Crystal record: MoPdNi2Ge2 (P4mm)

The starting structure is that of PdNiGe (P4/nmm), with 1/2 of the Pd replaced by Mo in one ordered arrangement.

Our DFT code relaxed the cell in r2SCAN, with our DFT code's soft PAW datasets, plane waves to 500 eV, Gaussian smearing of 0.1 eV. A copy was also relaxed with the hybrid HSE06 (our DFT code), PBEsol (our DFT code) and the machine-learned potential SevenNet-l3i5.

Computing times, on virtual CPUs of a shared Intel Xeon server
Method | k-points | One run
r2SCAN (our DFT code) | 11×11×6 | 2.2 min on 1 CPU
PBEsol (our DFT code) | 11×11×6 | 80 s on 1 CPU
TPSS (VASP) | 11×11×6 | not given
TASK (VASP) | 11×11×6 | not given
HSE06 (our DFT code) | 9×9×5 | 2.1 min on 4 CPUs
SevenNet-l3i5 | n/a | under 1 s on 1 CPU
One run is the wall time to compute the 6-atom cell from scratch, at fixed geometry with those k-points, plus any analysis of its bands, orbitals and charges, which differs between methods.

The properties listed below are for a state with no moment on Ni. HSE06 tends to make a metal's bands too wide and its moments too large, so a GGA is often nearer to measurement. The density of states is a broadened average over interpolated bands, and can be 20% or more from the value at the Fermi level itself. The k-mesh alone can make changes of about 3% in the density of states, so its trend here is hardly resolved.

Formation energy (eV/atom): r2SCAN gives −0.217, HSE06 gives −0.277, PBEsol gives −0.290, SevenNet-l3i5 gives −0.319
Volume per atom (Å³): r2SCAN gives 13.54, HSE06 gives 13.41, PBEsol gives 13.35, SevenNet-l3i5 gives 13.79
Bulk modulus (GPa): PBEsol gives 203, SevenNet-l3i5 gives 174
Density of states at E_F (states/eV per atom): r2SCAN gives 0.81, HSE06 gives 0.50, PBEsol gives 0.85
Shear modulus (GPa): PBEsol gives 63, SevenNet-l3i5 gives 35
Debye temperature from elasticity (K): PBEsol gives 362, SevenNet-l3i5 gives 273

It has no band gap in r2SCAN, and the states at the Fermi level are mainly Ni d and Mo d. It has none in HSE06 either.

At 0 K, r2SCAN finds no imaginary vibration at the zone centre.

The crystal is tetragonal, P4mm (No. 99), with a = 3.607 Å, c = 6.245 Å. Its sites are Ni 2c (0, 1/2, 0.997); Ge 1b (1/2, 1/2, 0.249), 1a (0, 0, 0.749); Mo 1b (1/2, 1/2, 0.656); Pd 1a (0, 0, 0.352).